Relaxed structures: Au2ZnSiO4

The amount of N in Au2ZnSiO4 was varied, by putting it in place of one O atom (3-fold site) in cells of 32 and 8 atoms. In each cell the atoms and the lattice relaxed.

Au2ZnSiO4 (P-3m1), relaxed in LDA (SIESTA):
{"group": "P-3m1", "cell": {"a": 2.804, "c": 13.794}, "sites": [["Au", "2d", "1/3", "2/3", 0.2338], ["O", "2d", "1/3", "2/3", 0.0815], ["O", "2d", "1/3", "2/3", 0.4366], ["Si", "1b", 0, 0, 0.5], ["Zn", "1a", 0, 0, 0]]}

N substituting for O (3-fold site) in Au2ZnSiO4 (P-3m1), 6.25% N, relaxed in PBE+D3(BJ) (VASP):
{"group": "P3m1", "cell": {"a": 5.731, "c": 13.434}, "sites": [["Au", "1a", 0, 0, 0.255], ["Au", "1c", "2/3", "1/3", 0.7676], ["Au", "3d", 0.0003, 0.5002, 0.2434], ["Au", "3d", 0.1665, 0.3329, 0.7672], ["N", "1a", 0, 0, 0.4178], ["O", "1a", 0, 0, 0.1042], ["O", "1c", "2/3", "1/3", 0.5469], ["O", "1c", "2/3", "1/3", 0.9237], ["O", "3d", 0.0016, 0.5008, 0.0929], ["O", "3d", 0.0046, 0.5023, 0.4209], ["O", "3d", 0.1651, 0.3302, 0.924], ["O", "3d", 0.1694, 0.3388, 0.5535], ["Si", "1b", "1/3", "2/3", 0.4923], ["Si", "3d", 0.327, 0.1635, 0.4843], ["Zn", "1b", "1/3", "2/3", 0.0052], ["Zn", "3d", 0.3306, 0.1653, 0.0095]]}

N substituting for O (3-fold site) in Au2ZnSiO4 (P-3m1), 6.25% N, relaxed in LDA (SIESTA):
{"group": "P3m1", "cell": {"a": 5.69, "c": 12.92}, "sites": [["Au", "1a", 0, 0, 0.2558], ["Au", "1c", "2/3", "1/3", 0.7601], ["Au", "3d", 0.0002, 0.5001, 0.243], ["Au", "3d", 0.1665, 0.3329, 0.7592], ["N", "1a", 0, 0, 0.4237], ["O", "1a", 0, 0, 0.0995], ["O", "1c", "2/3", "1/3", 0.5578], ["O", "1c", "2/3", "1/3", 0.9185], ["O", "3d", 0.003, 0.5015, 0.0873], ["O", "3d", 0.0053, 0.5027, 0.427], ["O", "3d", 0.1645, 0.329, 0.9176], ["O", "3d", 0.1695, 0.339, 0.5647], ["Si", "1b", "1/3", "2/3", 0.4993], ["Si", "3d", 0.3273, 0.1636, 0.4915], ["Zn", "1b", "1/3", "2/3", 0.9991], ["Zn", "3d", 0.3304, 0.1652, 0.0052]]}

N substituting for O (3-fold site) in Au2ZnSiO4 (P-3m1), 25% N, relaxed in PBE+D3(BJ) (VASP):
8
Lattice="2.9116 0 0 -1.4558 2.5215 0 0 0 12.3512" pbc="T T T"
Zn 0 0 0.03
O 0 1.681 1.163
Au 0 1.681 3.159
N 0 1.681 5.257
Si 0 0 6.036
O 1.456 0.841 7.1
Au 1.456 0.841 9.248
O 1.456 0.841 11.237

N substituting for O (3-fold site) in Au2ZnSiO4 (P-3m1), 25% N, relaxed in LDA (SIESTA):
8
Lattice="2.8758 0 0 -1.4379 2.4905 0 0 0 12.2118" pbc="T T T"
Zn 0 0 0.03
O 0 1.66 1.129
Au 0 1.66 3.114
N 0 1.66 5.186
Si 0 0 5.964
O 1.438 0.83 7.026
Au 1.438 0.83 9.157
O 1.438 0.83 11.136
